Relaxed structures: CoCu2

Films of CoCu2 with (001) faces were cut to different thicknesses. Each has the bulk's composition, and bare surfaces. The in-plane lattice was held at the bulk's, and all atoms relaxed.

The (001) surface of CoCu2 (I4/mmm), 16.9 Å film, spin-polarized, relaxed in PBE (GPAW):
9
Lattice="2.4971 0 0 0 2.4971 0 0 0 27.955" pbc="T T F"
Cu 1.249 1.249 6.52
Co 0 0 8.326
Cu 1.249 1.249 10.198
Cu 0 0 12.108
Co 1.249 1.249 13.977
Cu 0 0 15.847
Cu 1.249 1.249 17.757
Co 0 0 19.629
Cu 1.249 1.249 21.435
